Relaxed structures: MgH2OCl2

Films of MgH2OCl2 with (001) faces were cut to different thicknesses. Each has the bulk's composition, and bare surfaces. The in-plane lattice was held at the bulk's, and all atoms relaxed.

The (001) surface of MgH2OCl2 (Pnma), 5.6 Å film, relaxed in HSE06 (VASP):
12
Lattice="8.9107 0 0 0 3.6558 0 0 0 18.2443" pbc="T T F"
H 7.96 0.914 6.086
Cl 4.817 2.742 6.343
O 7.632 0.914 6.988
Mg 5.709 0.914 7.513
H 8.429 0.914 7.582
Cl 1.312 0.914 8.466
Cl 5.767 0.914 9.778
Mg 1.253 0.914 10.731
H 3.974 0.914 10.662
O 3.176 0.914 11.256
Cl 0.362 2.742 11.901
H 3.504 0.914 12.158

The (001) surface of MgH2OCl2 (Pnma), 5.6 Å film, relaxed in PBEsol (VASP):
12
Lattice="8.7789 0 0 0 3.631 0 0 0 18.2443" pbc="T T F"
H 7.831 0.908 6.091
Cl 4.682 2.723 6.397
O 7.523 0.908 7.012
Mg 5.614 0.908 7.556
H 8.36 0.908 7.595
Cl 1.319 0.908 8.415
Cl 5.708 0.908 9.829
H 3.97 0.908 10.649
Mg 1.224 0.908 10.689
O 3.133 0.908 11.232
Cl 0.293 2.723 11.847
H 3.442 0.908 12.153

The (001) surface of MgH2OCl2 (Pnma), 5.6 Å film, relaxed in r2SCAN (VASP):
12
Lattice="8.849 0 0 0 3.628 0 0 0 18.2443" pbc="T T F"
H 7.897 0.907 6.103
Cl 4.744 2.721 6.391
O 7.576 0.907 7.011
Mg 5.664 0.907 7.55
H 8.387 0.907 7.594
Cl 1.342 0.907 8.43
Cl 5.767 0.907 9.815
Mg 1.24 0.907 10.694
H 3.962 0.907 10.651
O 3.152 0.907 11.234
Cl 0.32 2.721 11.853
H 3.472 0.907 12.141

The (001) surface of MgH2OCl2 (Pnma), 11.3 Å film, relaxed in HSE06 (VASP):
24
Lattice="8.9107 0 0 0 3.6558 0 0 0 23.8777" pbc="T T F"
Cl 6.654 2.742 6.409
Mg 7.369 0.914 7.603
H 1.309 0.914 7.84
O 0.336 0.914 8.11
Cl 3.233 0.914 8.383
H 0.444 0.914 9.07
Cl 6.636 0.914 9.986
H 3.293 0.914 10.164
Cl 0.724 2.742 10.772
O 3.324 0.914 11.225
H 4.251 0.914 11.48
Mg 7.27 2.742 11.635
Mg 1.641 0.914 12.243
H 4.66 2.742 12.398
O 5.586 2.742 12.652
Cl 8.187 0.914 13.106
H 5.617 2.742 13.714
Cl 2.275 2.742 13.892
H 8.467 2.742 14.808
Cl 5.677 2.742 15.494
O 8.575 2.742 15.768
H 7.602 2.742 16.038
Mg 1.542 2.742 16.275
Cl 2.257 0.914 17.469

The (001) surface of MgH2OCl2 (Pnma), 11.3 Å film, relaxed in PBEsol (VASP):
24
Lattice="8.7789 0 0 0 3.631 0 0 0 23.8777" pbc="T T F"
Cl 6.645 2.723 6.387
Mg 7.393 0.908 7.593
H 1.486 0.908 8.027
O 0.451 0.908 8.195
Cl 3.294 0.908 8.486
H 0.462 0.908 9.177
Cl 6.559 0.908 9.935
H 3.339 0.908 10.233
Cl 0.761 2.723 10.787
O 3.342 0.908 11.326
H 4.272 0.908 11.631
Mg 7.15 2.723 11.58
H 4.507 2.723 12.247
Mg 1.629 0.908 12.298
O 5.437 2.723 12.552
Cl 8.018 0.908 13.091
H 5.44 2.723 13.645
Cl 2.22 2.723 13.943
H 8.317 2.723 14.701
Cl 5.485 2.723 15.392
O 8.328 2.723 15.683
H 7.293 2.723 15.851
Mg 1.386 2.723 16.285
Cl 2.134 0.908 17.491

The (001) surface of MgH2OCl2 (Pnma), 11.3 Å film, relaxed in r2SCAN (VASP):
24
Lattice="8.849 0 0 0 3.628 0 0 0 23.8777" pbc="T T F"
Cl 6.563 2.721 6.425
Mg 7.297 0.907 7.622
H 1.307 0.907 7.872
O 0.325 0.907 8.128
Cl 3.223 0.907 8.407
H 0.424 0.907 9.092
Cl 6.566 0.907 9.99
H 3.302 0.907 10.178
Cl 0.733 2.721 10.762
O 3.335 0.907 11.248
H 4.266 0.907 11.504
Mg 7.206 2.721 11.635
Mg 1.643 0.907 12.243
H 4.583 2.721 12.374
O 5.514 2.721 12.63
Cl 8.116 0.907 13.116
H 5.547 2.721 13.7
Cl 2.283 2.721 13.888
H 8.425 2.721 14.786
Cl 5.626 2.721 15.471
O 8.524 2.721 15.75
H 7.542 2.721 16.006
Mg 1.552 2.721 16.256
Cl 2.286 0.907 17.452

The (001) surface of MgH2OCl2 (Pnma), 16.9 Å film, relaxed in HSE06 (VASP):
36
Lattice="8.9107 0 0 0 3.6558 0 0 0 29.5112" pbc="T T F"
Cl 5.305 2.742 6.936
H 0.3 0.914 7.618
Cl 2.12 0.914 7.585
Mg 6.365 0.914 7.799
O 8.258 0.914 8.04
H 8.505 0.914 8.972
H 2.488 0.914 9.37
O 2.721 0.914 10.384
H 3.682 0.914 10.449
Cl 5.994 0.914 10.418
Cl 0.116 2.742 10.589
Mg 1.395 0.914 11.811
Mg 6.997 2.742 11.941
Cl 8.127 0.914 13.239
Cl 2.321 2.742 13.222
H 4.515 2.742 13.187
O 5.487 2.742 13.261
H 5.715 2.742 14.207
H 1.26 2.742 15.304
O 1.032 2.742 16.25
Cl 3.671 0.914 16.272
H 0.06 2.742 16.324
Cl 6.777 2.742 16.29
Mg 2.542 2.742 17.57
Mg 5.851 0.914 17.7
Cl 4.572 2.742 18.923
Cl 1.538 0.914 19.094
O 7.177 0.914 19.127
H 8.137 0.914 19.062
H 6.943 0.914 20.141
H 4.05 0.914 20.539
O 3.802 0.914 21.471
Mg 1.909 0.914 21.712
H 4.755 0.914 21.893
Cl 6.575 0.914 21.926
Cl 0.85 2.742 22.575

The (001) surface of MgH2OCl2 (Pnma), 16.9 Å film, relaxed in PBEsol (VASP):
36
Lattice="8.7789 0 0 0 3.631 0 0 0 29.5112" pbc="T T F"
Cl 5.179 2.723 7.002
H 0.38 0.908 7.739
Cl 2.129 0.908 7.664
Mg 6.268 0.908 7.873
O 8.155 0.908 8.136
H 8.374 0.908 9.091
H 2.474 0.908 9.417
O 2.705 0.908 10.459
H 3.681 0.908 10.53
Cl 5.879 0.908 10.469
Cl 0.109 2.723 10.626
Mg 1.368 0.908 11.867
Mg 6.863 2.723 11.996
Cl 8.006 0.908 13.293
Cl 2.281 2.723 13.304
H 4.377 2.723 13.266
O 5.369 2.723 13.317
H 5.627 2.723 14.274
H 1.237 2.723 15.237
Cl 3.616 0.908 16.218
O 0.98 2.723 16.194
Cl 6.67 2.723 16.208
H 8.767 2.723 16.245
Mg 2.473 2.723 17.515
Mg 5.757 0.908 17.644
Cl 4.498 2.723 18.885
Cl 1.489 0.908 19.043
H 8.071 0.908 18.982
O 7.094 0.908 19.052
H 6.863 0.908 20.094
H 3.985 0.908 20.42
O 3.765 0.908 21.375
Mg 1.878 0.908 21.638
H 4.77 0.908 21.772
Cl 6.519 0.908 21.848
Cl 0.79 2.723 22.51

The (001) surface of MgH2OCl2 (Pnma), 16.9 Å film, relaxed in r2SCAN (VASP):
36
Lattice="8.849 0 0 0 3.628 0 0 0 29.5112" pbc="T T F"
Cl 5.217 2.721 7.019
H 0.306 0.907 7.681
Cl 2.116 0.907 7.654
Mg 6.298 0.907 7.875
O 8.191 0.907 8.096
H 8.439 0.907 9.031
H 2.486 0.907 9.427
O 2.722 0.907 10.448
H 3.686 0.907 10.51
Cl 5.95 0.907 10.466
Cl 0.127 2.721 10.616
Mg 1.389 0.907 11.858
Mg 6.953 2.721 11.986
H 4.466 2.721 13.215
Cl 8.083 0.907 13.298
Cl 2.317 2.721 13.27
O 5.441 2.721 13.288
H 5.669 2.721 14.237
H 1.244 2.721 15.274
Cl 3.658 0.907 16.213
O 1.017 2.721 16.223
Cl 6.742 2.721 16.241
H 0.042 2.721 16.296
Mg 2.528 2.721 17.525
Mg 5.813 0.907 17.653
Cl 4.551 2.721 18.896
Cl 1.526 0.907 19.045
H 8.11 0.907 19.001
O 7.147 0.907 19.063
H 6.911 0.907 20.084
H 4.015 0.907 20.48
O 3.767 0.907 21.415
Mg 1.873 0.907 21.636
H 4.731 0.907 21.83
Cl 6.54 0.907 21.857
Cl 0.792 2.721 22.493
